Relaxed structures: GaAlAs2

One point defect at a time was put into GaAlAs2: Al vacancy (site 1 of 3); Al vacancy (site 2 of 3); Ga interstitial. The perfect cell has 24 atoms. Its lattice was held, and the atoms relaxed.

GaAlAs2 (P1), relaxed in r2SCAN (VASP):
24
Lattice="-2.313 4.014 6.5488 2.313 4.014 -6.5488 -10.415 2.007 -0.0023" pbc="T T T"
As -4.636 4.014 -4.096
As -8.098 6.021 -4.098
Ga 1.155 2.007 -3.274
Ga -2.318 4.013 -3.275
Al -5.783 6.021 -3.271
As -5.79 2.007 -0.819
As -9.258 4.015 -0.817
As -2.312 4.013 -0.819
As -5.79 6.021 -0.819
As -9.258 8.029 -0.817
Ga -3.473 2.006 -0.002
Al -6.939 4.014 -0.001
Al 0 4.015 -0.003
Ga -3.473 6.02 -0.002
Al -6.939 8.028 -0.001
As -3.472 2.006 2.455
As -6.949 4.014 2.453
As -10.411 6.021 2.451
As -3.472 6.02 2.455
Ga -1.158 2.007 3.274
Ga -4.631 4.013 3.274
Al -8.096 6.021 3.278
As -4.625 4.013 5.73
Al -2.313 4.015 6.545

A neutral Al vacancy (site 1 of 3) in GaAlAs2 (P1), 24-atom cell, relaxed in r2SCAN (VASP):
23
Lattice="-2.313 4.014 6.5488 2.313 4.014 -6.5488 -10.415 2.007 -0.0023" pbc="T T T"
As -8.124 6.039 -4.2
As -4.643 4.015 -4.098
Ga -9.257 4.041 -3.277
Ga -2.316 4.011 -3.273
Al -5.825 6.019 -3.297
Ga 1.146 6.018 -3.277
As -5.779 1.988 -0.818
As -9.261 4.004 -0.809
As -2.33 4.003 -0.815
As -5.796 6.029 -0.828
As -2.177 8.005 -0.759
As -9.31 8.076 -0.823
Ga -3.429 1.956 -0.007
Al -6.933 4.002 0.01
Al -0.01 4.024 -0.007
Ga -3.447 6.045 -0.008
Al -6.986 8.033 -0.008
As -3.48 2.009 2.452
As -6.943 4.009 2.473
As -10.426 6.028 2.451
As -3.477 6.012 2.457
Ga -4.606 4.01 3.337
Al -8.103 6.021 3.276

A neutral Al vacancy (site 1 of 3) in GaAlAs2 (P1), 24-atom cell, relaxed in PBEsol (GPAW):
23
Lattice="-2.317 4.0264 6.5647 2.317 4.0264 -6.5647 -10.4397 2.0132 -0.0047" pbc="T T T"
As -8.157 6.056 -4.317
As -4.664 4.029 -4.112
Ga -2.325 4.022 -3.283
Ga -9.266 4.068 -3.272
Al -5.869 6.038 -3.325
Ga -9.276 8.03 -3.269
As -5.784 1.988 -0.819
As -9.325 3.945 -0.782
As -2.326 4.017 -0.813
As -5.834 6.057 -0.842
As -9.394 8.195 -0.79
As -2.068 8.024 -0.718
Ga -3.417 1.944 -0.014
Al -6.96 4.009 0.008
Al -10.421 6.056 -0.026
Ga -3.457 6.078 -0.021
Al -7.037 8.068 -0.015
As -10.457 6.044 2.449
As -3.477 2.013 2.459
As -6.954 4.018 2.485
As -3.478 6.027 2.461
Al -8.13 6.037 3.28
Ga -4.608 4.018 3.368

A neutral Al vacancy (site 2 of 3) in GaAlAs2 (P1), 24-atom cell, relaxed in r2SCAN (VASP):
23
Lattice="-2.313 4.014 6.5488 2.313 4.014 -6.5488 -10.415 2.007 -0.0023" pbc="T T T"
As -4.649 4.032 -4.146
As -8.106 6.025 -4.106
As -1.157 6.018 -4.08
Ga -2.363 4.016 -3.294
Al -5.789 6.036 -3.283
Ga -9.24 8.023 -3.226
As -5.796 1.982 -0.8
As -9.266 4 -0.82
As -2.313 4.024 -0.821
As -5.824 6.053 -0.825
As -9.17 8.007 -0.789
As -2.304 8.014 -0.815
Ga -3.487 2 0
Al -6.94 4.017 -0.005
Al -10.378 6.034 -0.007
Ga -3.525 6.029 -0.01
Al -10.374 9.992 -0.012
As -6.951 4.028 2.45
As -10.416 6.012 2.452
As -3.475 6.026 2.456
Ga -4.633 4.016 3.276
Al -8.094 6.037 3.281
Ga -11.566 8.027 3.269

A neutral Ga interstitial in GaAlAs2 (P1), 24-atom cell, relaxed in r2SCAN (VASP):
25
Lattice="-2.313 4.014 6.5488 2.313 4.014 -6.5488 -10.415 2.007 -0.0023" pbc="T T T"
As -4.572 4.116 -4.114
As -8.028 6.099 -4.137
Ga -9.229 4.121 -3.34
Ga -2.253 4.094 -3.327
Al -5.728 6.111 -3.314
As -9.232 4.07 -0.88
As -2.366 4.092 -0.885
As -5.715 6.111 -0.871
As -9.239 8.124 -0.885
As -5.667 2.086 -0.808
Al -0.112 4.094 -0.098
Al -6.866 8.172 -0.066
Al -10.371 2.082 -0.028
Ga -3.364 2.06 0.01
Al -6.845 4.041 -0.048
Ga -3.419 6.12 -0.023
Ga -8.148 6.102 0.793
As -3.413 2.083 2.44
As -10.398 6.105 2.436
As -3.43 6.103 2.418
As -6.858 4.078 2.45
Ga -11.52 4.071 3.211
Ga -4.541 4.093 3.259
Al -8.033 6.096 3.343
As -4.561 4.086 5.708

A neutral Ga interstitial in GaAlAs2 (P1), 24-atom cell, relaxed in PBEsol (GPAW):
25
Lattice="-2.317 4.0264 6.5647 2.317 4.0264 -6.5647 -10.4397 2.0132 -0.0047" pbc="T T T"
As -4.601 4.123 -4.136
As -8.049 6.115 -4.148
Ga -2.269 4.103 -3.353
Ga -9.248 4.131 -3.344
Al -5.746 6.131 -3.325
As -9.255 4.089 -0.874
As -2.385 4.115 -0.901
As -5.754 6.13 -0.871
As -9.258 8.142 -0.877
As -5.642 2.092 -0.803
Al -6.86 4.029 -0.058
Al -0.13 4.109 -0.096
Al -6.881 8.222 -0.078
Al -10.387 2.086 -0.028
Ga -3.331 2.065 0.023
Ga -3.443 6.146 -0.026
Ga -8.151 6.122 0.782
As -6.887 4.098 2.447
As -10.417 6.123 2.438
As -3.436 6.12 2.423
As -3.419 2.092 2.457
Ga -11.54 4.081 3.227
Ga -4.561 4.11 3.258
Al -8.062 6.115 3.361
As -4.56 4.091 5.716
